Relaxed structures: Pd5CuSn2

One point defect at a time was put into Pd5CuSn2: Cu vacancy; Sn-on-Pd antisite (site 2 of 3). The perfect cell has 32 atoms. Its lattice was held, and the atoms relaxed.

A neutral Cu vacancy in Pd5CuSn2 (Pbam), 32-atom cell, relaxed in r2SCAN:
{"group": "C2/m", "cell": {"a": 11.21, "b": 8.038, "c": 11.148, "beta": 90.0}, "sites": [["Cu", "2d", 0, 0.5, 0.5], ["Cu", "4i", 0.2499, 0, 0.0002], ["Pd", "2a", 0, 0, 0], ["Pd", "2b", 0, 0.5, 0], ["Pd", "4i", 0.0162, 0, 0.2544], ["Pd", "4i", 0.0164, 0.5, 0.2575], ["Pd", "4i", 0.2343, 0.5, 0.7561], ["Pd", "4i", 0.2344, 0, 0.7552], ["Pd", "4i", 0.2457, 0.5, 0.499], ["Pd", "8j", 0.1079, 0.2477, 0.6117], ["Pd", "8j", 0.141, 0.2508, 0.1123], ["Sn", "8j", 0.1096, 0.2498, 0.8664], ["Sn", "8j", 0.1392, 0.2452, 0.3694]]}

A neutral Cu vacancy in Pd5CuSn2 (Pbam), 32-atom cell, relaxed in PBEsol:
{"group": "C2/m", "cell": {"a": 11.135, "b": 7.983, "c": 11.075, "beta": 90.0}, "sites": [["Cu", "2d", 0, 0.5, 0.5], ["Cu", "4i", 0.25, 0.5, 0.9998], ["Pd", "2a", 0, 0, 0], ["Pd", "2b", 0, 0.5, 0], ["Pd", "4i", 0.0128, 0, 0.2536], ["Pd", "4i", 0.0139, 0.5, 0.2567], ["Pd", "4i", 0.2375, 0, 0.7547], ["Pd", "4i", 0.2376, 0.5, 0.7554], ["Pd", "4i", 0.2458, 0.5, 0.4983], ["Pd", "8j", 0.1117, 0.2487, 0.6146], ["Pd", "8j", 0.1385, 0.2507, 0.1143], ["Sn", "8j", 0.1125, 0.2499, 0.8678], ["Sn", "8j", 0.1355, 0.2441, 0.3712]]}

A neutral Sn-on-Pd antisite (site 2 of 3) in Pd5CuSn2 (Pbam), 32-atom cell, relaxed in r2SCAN:
32
Lattice="-5.605 0 -4.0188 5.605 0 -4.0188 0 -11.1479 0" pbc="T T T"
Pd -1.107 -6.856 -6.051
Sn 1.205 -1.47 -6.078
Pd 1.482 -9.868 -6.023
Pd 1.259 -4.298 -6.015
Sn -1.537 -4.09 -5.997
Pd -1.585 -1.298 -6.017
Sn -1.387 -9.779 -5.809
Sn 1.706 -6.963 -5.847
Pd 5.419 -11.025 -4.019
Pd 3.075 -8.565 -4.019
Sn -5.463 -8.317 -4.019
Pd -2.791 -8.31 -4.019
Pd 0.147 -8.32 -4.019
Cu 0.043 -5.573 -4.019
Cu -5.483 -5.521 -4.019
Pd -2.748 -5.547 -4.019
Pd 2.985 -5.47 -4.019
Pd -0.171 -2.892 -4.019
Pd 5.413 -2.854 -4.019
Pd -2.99 -2.735 -4.019
Pd 2.601 -2.661 -4.019
Cu -2.923 -0.057 -4.019
Pd 0.061 -0.088 -4.019
Cu 2.754 -0.036 -4.019
Sn -1.387 -9.779 -2.229
Sn 1.706 -6.963 -2.19
Pd 1.482 -9.868 -2.014
Pd -1.107 -6.856 -1.987
Pd 1.259 -4.298 -2.022
Sn -1.537 -4.09 -2.041
Sn 1.205 -1.47 -1.96
Pd -1.585 -1.298 -2.021

A neutral Sn-on-Pd antisite (site 2 of 3) in Pd5CuSn2 (Pbam), 32-atom cell, relaxed in PBEsol:
32
Lattice="-5.5676 0 -3.9917 5.5676 0 -3.9917 0 -11.0753 0" pbc="T T T"
Pd 1.454 -9.789 -5.977
Pd -1.125 -6.823 -6.001
Pd 1.268 -4.254 -5.975
Sn -1.507 -4.074 -5.956
Sn 1.22 -1.451 -6.029
Pd -1.554 -1.305 -5.975
Sn -1.394 -9.722 -5.781
Sn 1.672 -6.911 -5.812
Pd 5.398 -10.968 -3.992
Pd 3.028 -8.497 -3.992
Sn -5.445 -8.262 -3.992
Pd -2.78 -8.261 -3.992
Pd 0.127 -8.267 -3.992
Cu -5.454 -5.485 -3.992
Pd -2.749 -5.517 -3.992
Cu 0.037 -5.531 -3.992
Pd 2.96 -5.443 -3.992
Pd -0.144 -2.862 -3.992
Pd 5.401 -2.827 -3.992
Pd -2.948 -2.722 -3.992
Pd 2.613 -2.657 -3.992
Cu -2.902 -0.055 -3.992
Pd 0.053 -0.079 -3.992
Cu 2.743 -0.038 -3.992
Sn -1.394 -9.722 -2.202
Sn 1.672 -6.911 -2.172
Pd 1.454 -9.789 -2.006
Pd -1.125 -6.823 -1.982
Pd 1.268 -4.254 -2.009
Sn -1.507 -4.074 -2.028
Sn 1.22 -1.451 -1.954
Pd -1.554 -1.305 -2.008
